Relaxed structures: Ba2LaRuO6

Hydrostatic pressure was applied to Ba2LaRuO6. The atoms and the lattice relaxed at each pressure.

Ba2LaRuO6 (R-3), at 2.5 GPa, spin-polarized, relaxed in PBE (VASP):
{"group": "R-3", "cell": {"a": 6.091, "c": 14.689}, "sites": [["Ba", "6c", 0, 0, 0.2518], ["La", "3a", 0, 0, 0], ["O", "18f", 0.0318, 0.5598, 0.2437], ["Ru", "3b", 0, 0, 0.5]]}

Ba2LaRuO6 (R-3), at 5 GPa, spin-polarized, relaxed in PBE (VASP):
{"group": "R-3", "cell": {"a": 6.059, "c": 14.578}, "sites": [["Ba", "6c", 0, 0, 0.2517], ["La", "3a", 0, 0, 0], ["O", "18f", 0.0317, 0.5614, 0.2438], ["Ru", "3b", 0, 0, 0.5]]}

Ba2LaRuO6 (R-3), at 10 GPa, spin-polarized, relaxed in PBE (VASP):
{"group": "R-3", "cell": {"a": 6.003, "c": 14.371}, "sites": [["Ba", "6c", 0, 0, 0.2516], ["La", "3a", 0, 0, 0], ["O", "18f", 0.0315, 0.5645, 0.2442], ["Ru", "3b", 0, 0, 0.5]]}
